VTlF3 (Pm-3m)

This crystal was modelled from VInF3 (Pm-3m) by replacing In by Tl.

Method
We optimised the atoms and lattice with plane-wave HSE06 in our DFT code, keeping the symmetry. We then ran all-electron PBEsol+U (FLEUR; U = 3 eV on V 3d (fully localised limit, J = 0)) on the result. For comparison we relaxed it with r2SCAN (our DFT code).

Computing times, on virtual CPUs of a shared AMD EPYC server
Method | k-points | One run
HSE06 (our DFT code) | 6×6×6 | 27 s on 8 CPUs
r2SCAN (our DFT code) | 6×6×6 | 26 s on 1 CPU
PBEsol+U (FLEUR) | 6×6×6 | not given
rSCAN (GPAW) | 6×6×6 | not given
mTASK (VASP) | 6×6×6 | not given
TPSSh (VASP) | 3×3×3 | not given
PBEsol+DMFT (w2dynamics) | 16×16×16 | not given
One run is the wall time to compute the 10-atom cell from scratch, at fixed geometry with those k-points, plus any analysis of its bands, orbitals and charges, which differs between methods. Semilocal runs correct the energies, forces and stresses of TPSSh (VASP) for a coarse k-mesh, and a single run's time leaves them out. DMFT's k-points and times are for primitive cells, which can have fewer atoms, and one run covers its bands and all the iterations of its loop.

Spin-orbit coupling is left out of the properties listed below, though the crystal holds Tl. Bulk VTlF3 was computed with one antiparallel order, which can lower its symmetry. At its relaxed geometry under PBEsol, the parallel order ends about 65 meV per magnetic atom higher, and no other order was tried.

Structure
data_VTlF3
_symmetry_space_group_name_H-M 'Pm-3m'
_symmetry_Int_Tables_number 221
_cell_length_a 4.214
_cell_length_b 4.214
_cell_length_c 4.214
_cell_angle_alpha 90
_cell_angle_beta 90
_cell_angle_gamma 90
loop_
_atom_site_label
_atom_site_fract_x
_atom_site_fract_y
_atom_site_fract_z
F1 0 0.5 0.5
V1 0.5 0.5 0.5
Tl1 0 0 0

V has 6 F at 2.11 Å.

Properties
Property | Method and value
Band gap (eV) | HSE06 gives 2.48, r2SCAN gives 1.05, PBEsol+U gives 1.02
Formation energy (eV/atom) | HSE06 gives −2.680, r2SCAN gives −2.633
Volume per atom (Å³) | HSE06 gives 14.97, r2SCAN gives 14.60
Harmonic-mean electron mass (m_e) | r2SCAN gives 0.431, PBEsol+U gives 0.424

In HSE06 the gap is direct. AM05 in the program Quantum ESPRESSO disagrees on the band gap, giving 0.17 eV. PBEsol in our DFT code disagrees on the band gap, giving 0.17 eV. Dynamical mean-field theory (PBEsol+DMFT in w2dynamics; U = 5.8 eV and J = 0.64 eV on V d; a static U of 12 eV on F p) describes the paramagnet at 600 K. Such results depend on U and J, and a gap is typically 0.6 eV off. The paramagnet is an insulator, whose states are 95% V d just below the gap and 2% just above. It has a gap of about 3.2 eV and unscreened d moments of up to 3.0 μB.

Stability
At 0 K, HSE06 finds no imaginary vibration at the zone centre.